Relaxed structures: La2PdNiCu

Films of La2PdNiCu with (010) faces were cut to different thicknesses. Each has the bulk's composition, and bare surfaces. Indices refer to the conventional cell of the ordered crystal (P21/m). The in-plane lattice was held at the bulk's, and all atoms relaxed.

La2PdNiCu (P21/m), relaxed in r2SCAN:
{"group": "P2_1/m", "cell": {"a": 7.346, "b": 4.194, "c": 7.719, "beta": 113.36}, "sites": [["Cu", "2e", 0.3425, 0.75, 0.9308], ["La", "2e", 0.0398, 0.75, 0.2099], ["La", "2e", 0.3731, 0.25, 0.6536], ["Ni", "2e", 0.0756, 0.75, 0.591], ["Pd", "2e", 0.3264, 0.25, 0.1544]]}

The (010) surface of La2PdNiCu (P21/m), 4.1 Å film, relaxed in r2SCAN:
10
Lattice="7.7171 -0.0502 0 -2.8689 6.7625 0 0 0 15.0671" pbc="T T F"
La 3.266 2.273 6.275
La 3.443 6.699 6.377
Cu -1.002 4.302 6.873
Ni 0.75 5.857 6.855
Pd 0.472 2.214 7.199
Pd 4.376 4.498 7.868
Ni 4.098 0.855 8.212
Cu 5.85 2.411 8.194
La 1.406 0.014 8.69
La 1.582 4.439 8.792

The (010) surface of La2PdNiCu (P21/m), 4.1 Å film, relaxed in PBEsol:
10
Lattice="7.5622 0 0 -2.768 6.6615 0 0 0 15.0671" pbc="T T F"
La 3.39 2.296 6.335
La 3.412 6.538 6.432
Ni 0.663 5.865 6.777
Cu -1.071 4.291 6.869
Pd 0.541 2.243 7.004
Pd 4.253 4.419 8.063
Cu 5.865 2.371 8.198
Ni 4.132 0.796 8.29
La 1.382 0.123 8.635
La 1.404 4.365 8.732

The (010) surface of La2PdNiCu (P21/m), 6.2 Å film, relaxed in r2SCAN:
15
Lattice="7.7171 -0.0502 0 -2.8689 6.7625 0 0 0 17.1342" pbc="T T F"
La 3.952 2.351 6.544
La 3.437 6.55 6.515
Pd 0.162 2.235 6.564
Ni 0.514 6.181 6.682
Cu -1.338 4.408 6.929
La 1.468 0.301 8.567
Ni 4.422 0.545 8.567
Cu 6.196 2.285 8.567
La 1.106 4.191 8.567
Pd 4.299 4.542 8.567
Cu -1.338 4.408 10.205
Ni 0.514 6.181 10.452
Pd 0.162 2.235 10.57
La 3.952 2.351 10.59
La 3.437 6.55 10.619

The (010) surface of La2PdNiCu (P21/m), 6.2 Å film, relaxed in PBEsol:
15
Lattice="7.5622 0 0 -2.768 6.6615 0 0 0 17.1342" pbc="T T F"
La 3.431 6.488 6.531
Pd 0.234 2.212 6.584
La 3.841 2.346 6.558
Ni 0.527 6.122 6.674
Cu -1.3 4.343 6.913
La 1.435 0.307 8.567
Ni 4.36 0.552 8.567
Cu 6.085 2.307 8.567
La 1.107 4.158 8.567
Pd 4.225 4.494 8.567
Cu -1.3 4.343 10.222
Pd 0.234 2.212 10.55
Ni 0.527 6.122 10.46
La 3.841 2.346 10.577
La 3.431 6.488 10.603

The (010) surface of La2PdNiCu (P21/m), 8.3 Å film, relaxed in r2SCAN:
20
Lattice="7.7171 -0.0502 0 -2.8689 6.7625 0 0 0 19.2013" pbc="T T F"
La 3.378 2.06 6.29
La 3.318 6.408 6.412
Ni 0.397 6.055 6.621
Cu -1.248 4.208 6.699
Pd 0.336 1.998 6.786
Cu 5.871 2.255 8.138
Pd 4.227 4.379 8.082
Ni 4.26 0.47 8.455
La 1.005 4.103 8.636
La -1.409 6.722 8.7
La 6.257 -0.009 10.501
La 3.843 2.609 10.565
Ni 0.588 6.242 10.746
Pd 0.622 2.333 11.12
Cu -1.023 4.458 11.063
Pd 4.512 4.715 12.415
Cu 6.096 2.504 12.502
Ni 4.451 0.657 12.581
La 1.53 0.304 12.79
La 1.471 4.653 12.911

The (010) surface of La2PdNiCu (P21/m), 8.3 Å film, relaxed in PBEsol:
20
Lattice="7.5622 0 0 -2.768 6.6615 0 0 0 19.2013" pbc="T T F"
La 3.609 2.252 6.458
La 3.392 6.418 6.508
Pd 0.411 2.078 6.715
Ni 0.477 6.075 6.656
Cu -1.184 4.188 6.773
Pd 4.316 4.434 8.328
Ni 4.298 0.563 8.495
Cu 6.046 2.326 8.498
La 1.054 4.155 8.598
La 1.453 0.151 8.652
La 3.341 6.51 10.549
La 3.741 2.507 10.603
Cu -1.252 4.336 10.703
Ni 0.496 6.099 10.707
Pd 0.478 2.227 10.874
Cu 5.978 2.474 12.429
Ni 4.317 0.586 12.545
Pd 4.383 4.583 12.486
La 1.402 0.243 12.694
La 1.185 4.409 12.743
